Orthorhombic Au2Pd3NiIn2 from first principles

This crystal was built from Au2Cu3NiSn2 (Amm2; itself made from Cu3Sn by substitution) by replacing Sn by In, then replacing Cu by Pd.

How was it computed?
The geometry is from r2SCAN (our DFT code, 500 eV cutoff) under symmetry constraints. Values from PBEsol (our DFT code) and the machine-learned potential MACE-MPA-0 follow a separate relaxation.

Computing times, on virtual CPUs of a shared AMD EPYC server
Method | k-points | One run
r2SCAN (our DFT code) | 8×7×7 | 2.3 min on 1 CPU
r2SCAN (GPAW) | 8×7×7 | not given
PBEsol (our DFT code) | 8×7×7 | 75 s on 1 CPU
MS-B86bl (VASP) | 8×7×7 | not given
r2SCAN+rVV10 (our DFT code) | 8×7×7 | 2.4 min on 2 CPUs
HSE06 (our DFT code) | 7×6×6 | 2 min on 6 CPUs
MACE-MPA-0 | n/a | under 1 s on 1 CPU
One run is the wall time to compute the 8-atom cell from scratch, at fixed geometry with those k-points, plus any analysis of its bands, orbitals and charges, which differs between methods.

The properties listed below are for a state with no moment on Ni. The density of states is a broadened average over interpolated bands, and can be 20% or more from the value at the Fermi level itself.

Where are the atoms?
The crystal is orthorhombic (Amm2). Its primitive cell in JSON:
{"lattice_angstrom": [[4.6074, 0.0, 0.0], [0.0, 2.8373, 4.9475], [0.0, -2.8373, 4.9475]], "species": ["Ni", "Pd", "Pd", "Pd", "In", "In", "Au", "Au"], "fractional": [[0.5, 0.1639, 0.1639], [0.5, 0.1691, 0.6656], [0.0, 0.8306, 0.8306], [0.5, 0.6656, 0.1691], [0.5, 0.6728, 0.6728], [0.0, 0.3326, 0.3326], [0.0, 0.3234, 0.8419], [0.0, 0.8419, 0.3234]]}

What does the calculation predict?
Property | Method and value
Formation energy (eV/atom) | r2SCAN gives −0.312, PBEsol gives −0.305, MACE-MPA-0 gives −0.273
Volume per atom (Å³) | r2SCAN gives 16.17, PBEsol gives 15.83, MACE-MPA-0 gives 16.79
Bulk modulus (GPa) | PBEsol gives 165, MACE-MPA-0 gives 124
Density of states at E_F (states/eV per atom) | r2SCAN gives 0.32, PBEsol gives 0.33

It has no band gap in r2SCAN. It has none in HSE06 either.

What is known of its stability?
At 0 K, PBEsol finds no imaginary vibration at the zone centre.